Relaxed structures: Sr2RhZn

In Sr2RhZn, every Rh atom was replaced by Co, Ir, Pt or Au. Each began in the structure of Sr2RhZn, and the atoms and the lattice relaxed within its symmetry.

Sr2IrZn (P21/m), relaxed in PBEsol (VASP):
{"group": "P2_1/m", "cell": {"a": 6.098, "b": 4.299, "c": 8.648, "beta": 109.16}, "sites": [["Ir", "2e", 0.174, 0.75, 0.7762], ["Sr", "2e", 0.1912, 0.75, 0.4193], ["Sr", "2e", 0.2719, 0.25, 0.0611], ["Zn", "2e", 0.3453, 0.25, 0.7205]]}

Sr2PtZn (P21/m), relaxed in PBEsol (VASP):
{"group": "P2_1/m", "cell": {"a": 6.103, "b": 4.409, "c": 8.691, "beta": 109.26}, "sites": [["Pt", "2e", 0.167, 0.75, 0.7783], ["Sr", "2e", 0.2003, 0.75, 0.4244], ["Sr", "2e", 0.2754, 0.25, 0.0666], ["Zn", "2e", 0.3426, 0.25, 0.7229]]}

Sr2AuZn (P21/m), relaxed in PBEsol (VASP):
{"group": "P2_1/m", "cell": {"a": 6.239, "b": 4.475, "c": 8.882, "beta": 109.51}, "sites": [["Au", "2e", 0.1589, 0.75, 0.7816], ["Sr", "2e", 0.2079, 0.75, 0.4262], ["Sr", "2e", 0.28, 0.25, 0.0691], ["Zn", "2e", 0.3462, 0.25, 0.7195]]}

Sr2AuZn (P21/m), held on the lattice of Sr2RhZn, relaxed in r2SCAN (VASP):
{"group": "P2_1/m", "cell": {"a": 6.28, "b": 4.314, "c": 8.888, "beta": 109.89}, "sites": [["Au", "2e", 0.1539, 0.75, 0.7827], ["Sr", "2e", 0.211, 0.75, 0.4257], ["Sr", "2e", 0.2788, 0.25, 0.0697], ["Zn", "2e", 0.3489, 0.25, 0.7183]]}

Sr2AuZn (P21/m), held on the lattice of Sr2RhZn, relaxed in PBEsol (VASP):
{"group": "P2_1/m", "cell": {"a": 6.193, "b": 4.277, "c": 8.73, "beta": 110.05}, "sites": [["Au", "2e", 0.1522, 0.75, 0.7833], ["Sr", "2e", 0.2116, 0.75, 0.4258], ["Sr", "2e", 0.2786, 0.25, 0.0703], ["Zn", "2e", 0.351, 0.25, 0.7177]]}
